Relaxed structures: RhCu3Ga3

Films of RhCu3Ga3 with (0001) faces were cut to different thicknesses. Each has the bulk's composition, and bare surfaces. Indices refer to the conventional cell of the ordered crystal (P63/m). The in-plane lattice was held at the bulk's, and all atoms relaxed.

RhCu3Ga3 (P63/m), relaxed in PBEsol:
{"group": "P6_3/m", "cell": {"a": 7.13, "c": 4.125}, "sites": [["Cu", "6h", 0.0513, 0.2281, 0.25], ["Ga", "6h", 0.0881, 0.4509, 0.75], ["Rh", "2c", "1/3", "2/3", 0.25]]}

The (0001) surface of RhCu3Ga3 (P63/m), 4.1 Å film, relaxed in r2SCAN:
14
Lattice="7.1524 0 0 -3.5762 6.1942 0 0 0 15.0521" pbc="T T F"
Ga 4.274 0 6.271
Ga 1.439 2.493 6.271
Ga -2.137 3.701 6.271
Cu 1.52 0 6.506
Cu -0.76 1.316 6.506
Cu 2.816 4.878 6.506
Rh 3.576 2.065 7.526
Rh 0 4.129 7.526
Cu 5.633 0 8.547
Cu 0.76 1.316 8.547
Cu -2.816 4.878 8.547
Ga 2.879 0 8.781
Ga -1.439 2.493 8.781
Ga 2.137 3.701 8.781

The (0001) surface of RhCu3Ga3 (P63/m), 4.1 Å film, relaxed in PBEsol:
14
Lattice="7.1304 0 0 -3.5652 6.1751 0 0 0 15.0521" pbc="T T F"
Ga 4.256 0 6.265
Ga 1.437 2.489 6.265
Ga -2.128 3.686 6.265
Cu 1.521 0 6.514
Cu -0.76 1.317 6.514
Cu 2.804 4.858 6.514
Rh 3.565 2.058 7.526
Rh 0 4.117 7.526
Cu 5.61 0 8.538
Cu 0.761 1.317 8.538
Cu -2.805 4.858 8.538
Ga 2.874 0 8.787
Ga -1.437 2.489 8.787
Ga 2.128 3.686 8.787

The (0001) surface of RhCu3Ga3 (P63/m), 6.2 Å film, relaxed in r2SCAN:
21
Lattice="7.1524 0 0 -3.5762 6.1942 0 0 0 17.1041" pbc="T T F"
Ga 4.175 0.438 6.293
Ga 1.868 2.36 6.293
Ga 4.686 3.396 6.293
Cu -0.597 1.399 6.474
Cu 2.664 4.978 6.474
Cu -2.066 6.012 6.474
Rh 0 4.129 6.695
Cu 5.675 0.225 8.552
Cu 0.934 1.167 8.552
Rh 3.576 2.065 8.552
Ga -1.14 2.823 8.552
Ga 1.701 3.795 8.552
Cu 4.12 4.802 8.552
Ga -0.561 5.77 8.552
Rh 0 4.129 10.409
Cu -0.597 1.399 10.63
Cu 2.664 4.978 10.63
Cu -2.066 6.012 10.63
Ga 4.175 0.438 10.811
Ga 1.868 2.36 10.811
Ga 4.686 3.396 10.811

The (0001) surface of RhCu3Ga3 (P63/m), 6.2 Å film, relaxed in PBEsol:
21
Lattice="7.1304 0 0 -3.5652 6.1751 0 0 0 17.1041" pbc="T T F"
Ga 4.167 0.437 6.302
Ga 1.86 2.348 6.302
Ga 4.669 3.39 6.302
Cu -0.586 1.396 6.48
Cu 2.649 4.97 6.48
Cu -2.063 5.984 6.48
Rh 0 4.117 6.695
Cu 5.655 0.232 8.552
Cu 0.939 1.161 8.552
Rh 3.565 2.058 8.552
Ga -1.126 2.806 8.552
Ga 1.698 3.797 8.552
Cu 4.101 4.781 8.552
Ga -0.572 5.747 8.552
Rh 0 4.117 10.409
Cu -0.586 1.396 10.625
Cu 2.649 4.97 10.625
Cu -2.063 5.984 10.625
Ga 4.167 0.437 10.802
Ga 1.86 2.348 10.802
Ga 4.669 3.39 10.802

The (0001) surface of RhCu3Ga3 (P63/m), 8.2 Å film, relaxed in r2SCAN:
28
Lattice="7.1524 0 0 -3.5762 6.1942 0 0 0 19.1562" pbc="T T F"
Ga 4.148 0.448 6.23
Ga 1.89 2.378 6.23
Ga 4.69 3.368 6.23
Cu -0.587 1.401 6.419
Cu 2.656 4.986 6.419
Cu -2.069 6.002 6.419
Rh 0 4.129 6.75
Cu 5.674 0.226 8.504
Cu 0.935 1.168 8.504
Ga -1.114 2.763 8.514
Ga 1.74 3.848 8.514
Cu 4.12 4.801 8.504
Ga -0.626 5.778 8.514
Rh 3.576 2.065 8.695
Rh 0 4.129 10.461
Ga 4.202 0.417 10.642
Ga 1.836 2.347 10.642
Ga 4.69 3.431 10.642
Cu -0.544 1.394 10.652
Cu 2.641 5.026 10.652
Cu -2.097 5.969 10.652
Rh 3.576 2.065 12.406
Cu 5.646 0.193 12.738
Cu 0.92 1.209 12.738
Cu 4.163 4.793 12.738
Ga -1.114 2.826 12.926
Ga 1.686 3.817 12.926
Ga -0.572 5.746 12.926

The (0001) surface of RhCu3Ga3 (P63/m), 8.2 Å film, relaxed in PBEsol:
28
Lattice="7.1304 0 0 -3.5652 6.1751 0 0 0 19.1562" pbc="T T F"
Ga 4.143 0.442 6.251
Ga 1.877 2.366 6.251
Ga 4.676 3.367 6.251
Cu -0.577 1.399 6.436
Cu 2.642 4.976 6.436
Cu -2.065 5.975 6.436
Rh 0 4.117 6.744
Cu 5.658 0.238 8.51
Cu 0.942 1.156 8.51
Ga -1.092 2.759 8.526
Ga 1.722 3.85 8.526
Cu 4.095 4.781 8.51
Ga -0.63 5.741 8.526
Rh 3.565 2.058 8.67
Rh 0 4.117 10.487
Ga 4.195 0.434 10.63
Cu -0.53 1.394 10.646
Ga 1.843 2.325 10.63
Ga 4.657 3.416 10.63
Cu 2.623 5.019 10.646
Cu -2.093 5.937 10.646
Rh 3.565 2.058 12.412
Cu 5.63 0.2 12.72
Cu 0.923 1.199 12.72
Cu 4.142 4.776 12.72
Ga -1.111 2.808 12.905
Ga 1.689 3.809 12.905
Ga -0.578 5.733 12.905

The (0001) surface of RhCu3Ga3 (P63/m), 10.3 Å film, relaxed in r2SCAN:
35
Lattice="7.1524 0 0 -3.5762 6.1942 0 0 0 21.2083" pbc="T T F"
Ga 4.132 0.464 6.253
Ga 1.912 2.384 6.253
Ga 4.685 3.347 6.253
Cu -0.58 1.409 6.409
Cu 2.646 4.987 6.409
Cu -2.066 5.992 6.409
Rh 0 4.129 6.71
Cu 5.678 0.247 8.474
Cu 0.951 1.153 8.474
Ga -1.069 2.774 8.521
Ga 1.708 3.881 8.521
Cu 4.099 4.794 8.474
Ga -0.639 5.733 8.521
Rh 3.576 2.065 8.723
Ga 4.251 0.456 10.604
Cu -0.497 1.395 10.604
Ga 1.846 2.285 10.604
Ga 4.632 3.453 10.604
Rh 0 4.129 10.604
Cu 2.617 5.067 10.604
Cu -2.12 5.927 10.604
Rh 3.576 2.065 12.485
Cu 5.678 0.247 12.734
Cu 0.951 1.153 12.734
Ga -1.069 2.774 12.687
Ga 1.708 3.881 12.687
Cu 4.099 4.794 12.734
Ga -0.639 5.733 12.687
Rh 0 4.129 14.499
Cu -0.58 1.409 14.799
Cu 2.646 4.987 14.799
Cu -2.066 5.992 14.799
Ga 4.132 0.464 14.955
Ga 1.912 2.384 14.955
Ga 4.685 3.347 14.955

The (0001) surface of RhCu3Ga3 (P63/m), 10.3 Å film, relaxed in PBEsol:
35
Lattice="7.1304 0 0 -3.5652 6.1751 0 0 0 21.2083" pbc="T T F"
Ga 4.128 0.457 6.274
Ga 1.897 2.372 6.274
Ga 4.671 3.346 6.274
Cu -0.571 1.406 6.429
Cu 2.633 4.977 6.429
Cu -2.062 5.966 6.429
Rh 0 4.117 6.715
Cu 5.662 0.256 8.486
Cu 0.956 1.144 8.486
Ga -1.055 2.765 8.535
Ga 1.698 3.879 8.535
Cu 4.077 4.775 8.486
Ga -0.643 5.707 8.535
Rh 3.565 2.058 8.707
Ga 4.24 0.473 10.604
Cu -0.482 1.393 10.604
Ga 1.855 2.267 10.604
Ga 4.601 3.436 10.604
Rh 0 4.117 10.604
Cu 2.6 5.061 10.604
Cu -2.118 5.896 10.604
Rh 3.565 2.058 12.501
Cu 5.662 0.256 12.722
Cu 0.956 1.144 12.722
Ga -1.055 2.765 12.674
Ga 1.698 3.879 12.674
Cu 4.077 4.775 12.722
Ga -0.643 5.707 12.674
Rh 0 4.117 14.493
Cu -0.571 1.406 14.779
Cu 2.633 4.977 14.779
Cu -2.062 5.966 14.779
Ga 4.128 0.457 14.934
Ga 1.897 2.372 14.934
Ga 4.671 3.346 14.934
